Relaxed structures: LuB2

In LuB2, every Lu atom was replaced by Mg, Sc or Y. Each began in the structure of LuB2, and the atoms and the lattice relaxed within its symmetry.

MgB2 (P6/mmm), held on the lattice of LuB2, relaxed in PBEsol (VASP):
{"group": "P6/mmm", "cell": {"a": 3.216, "c": 3.655}, "sites": [["B", "2d", "1/3", "2/3", 0.5], ["Mg", "1a", 0, 0, 0]]}

MgB2 (P6/mmm), held on the lattice of LuB2, relaxed in LDA (GPAW):
{"group": "P6/mmm", "cell": {"a": 3.185, "c": 3.618}, "sites": [["B", "2d", "1/3", "2/3", 0.5], ["Mg", "1a", 0, 0, 0]]}
